Relaxed structures: Sr2Ge

A uniaxial stress strained Sr2Ge along [111]. Positive strain is tensile. The atoms and the rest of the lattice relaxed, so that the only stress is the imposed one.

Sr2Ge (Fm-3m), relaxed in AM05 (SIESTA):
{"group": "Fm-3m", "cell": {"a": 7.6}, "sites": [["Ge", "4a", 0, 0, 0], ["Sr", "8c", 0.25, 0.25, 0.25]]}

Sr2Ge (Fm-3m), -0.5% uniaxial strain along [111], relaxed in r2SCAN (VASP):
{"group": "R-3m", "cell": {"a": 5.416, "c": 13.182}, "sites": [["Ge", "3a", 0, 0, 0], ["Sr", "6c", 0, 0, 0.2502]]}

Sr2Ge (Fm-3m), -0.5% uniaxial strain along [111], relaxed in PBEsol (Quantum ESPRESSO):
{"group": "R-3m", "cell": {"a": 5.361, "c": 13.046}, "sites": [["Ge", "3a", 0, 0, 0], ["Sr", "6c", 0, 0, 0.2502]]}

Sr2Ge (Fm-3m), -0.5% uniaxial strain along [111], relaxed in LDA (GPAW):
{"group": "R-3m", "cell": {"a": 5.293, "c": 12.881}, "sites": [["Ge", "3a", 0, 0, 0], ["Sr", "6c", 0, 0, 0.2502]]}

Sr2Ge (Fm-3m), -0.5% uniaxial strain along [111], relaxed in AM05 (SIESTA):
{"group": "R-3m", "cell": {"a": 5.383, "c": 13.097}, "sites": [["Ge", "3a", 0, 0, 0], ["Sr", "6c", 0, 0, 0.2503]]}

Sr2Ge (Fm-3m), -1% uniaxial strain along [111], relaxed in r2SCAN (VASP):
{"group": "R-3m", "cell": {"a": 5.424, "c": 13.115}, "sites": [["Ge", "3a", 0, 0, 0], ["Sr", "6c", 0, 0, 0.2504]]}

Sr2Ge (Fm-3m), -1% uniaxial strain along [111], relaxed in PBEsol (Quantum ESPRESSO):
{"group": "R-3m", "cell": {"a": 5.369, "c": 12.981}, "sites": [["Ge", "3a", 0, 0, 0], ["Sr", "6c", 0, 0, 0.2505]]}

Sr2Ge (Fm-3m), -1% uniaxial strain along [111], relaxed in LDA (GPAW):
{"group": "R-3m", "cell": {"a": 5.301, "c": 12.816}, "sites": [["Ge", "3a", 0, 0, 0], ["Sr", "6c", 0, 0, 0.2505]]}

Sr2Ge (Fm-3m), -1% uniaxial strain along [111], relaxed in AM05 (SIESTA):
{"group": "R-3m", "cell": {"a": 5.392, "c": 13.031}, "sites": [["Ge", "3a", 0, 0, 0], ["Sr", "6c", 0, 0, 0.2506]]}

Sr2Ge (Fm-3m), -1.5% uniaxial strain along [111], relaxed in r2SCAN (VASP):
{"group": "R-3m", "cell": {"a": 5.432, "c": 13.049}, "sites": [["Ge", "3a", 0, 0, 0], ["Sr", "6c", 0, 0, 0.2507]]}

Sr2Ge (Fm-3m), -1.5% uniaxial strain along [111], relaxed in PBEsol (Quantum ESPRESSO):
{"group": "R-3m", "cell": {"a": 5.378, "c": 12.915}, "sites": [["Ge", "3a", 0, 0, 0], ["Sr", "6c", 0, 0, 0.2507]]}

Sr2Ge (Fm-3m), -1.5% uniaxial strain along [111], relaxed in LDA (GPAW):
{"group": "R-3m", "cell": {"a": 5.309, "c": 12.751}, "sites": [["Ge", "3a", 0, 0, 0], ["Sr", "6c", 0, 0, 0.2508]]}

Sr2Ge (Fm-3m), -1.5% uniaxial strain along [111], relaxed in AM05 (SIESTA):
{"group": "R-3m", "cell": {"a": 5.401, "c": 12.966}, "sites": [["Ge", "3a", 0, 0, 0], ["Sr", "6c", 0, 0, 0.2509]]}

Sr2Ge (Fm-3m), -1.5% uniaxial strain along [111], other dimensions held, relaxed in r2SCAN (VASP):
{"group": "R-3m", "cell": {"a": 5.408, "c": 13.049}, "sites": [["Ge", "3a", 0, 0, 0], ["Sr", "6c", 0, 0, 0.2505]]}

Sr2Ge (Fm-3m), -1.5% uniaxial strain along [111], other dimensions held, relaxed in PBEsol (Quantum ESPRESSO):
{"group": "R-3m", "cell": {"a": 5.353, "c": 12.915}, "sites": [["Ge", "3a", 0, 0, 0], ["Sr", "6c", 0, 0, 0.2506]]}

Sr2Ge (Fm-3m), -1.5% uniaxial strain along [111], other dimensions held, relaxed in LDA (GPAW):
{"group": "R-3m", "cell": {"a": 5.285, "c": 12.751}, "sites": [["Ge", "3a", 0, 0, 0], ["Sr", "6c", 0, 0, 0.2507]]}

Sr2Ge (Fm-3m), -1.5% uniaxial strain along [111], other dimensions held, relaxed in AM05 (SIESTA):
{"group": "R-3m", "cell": {"a": 5.374, "c": 12.966}, "sites": [["Ge", "3a", 0, 0, 0], ["Sr", "6c", 0, 0, 0.2507]]}
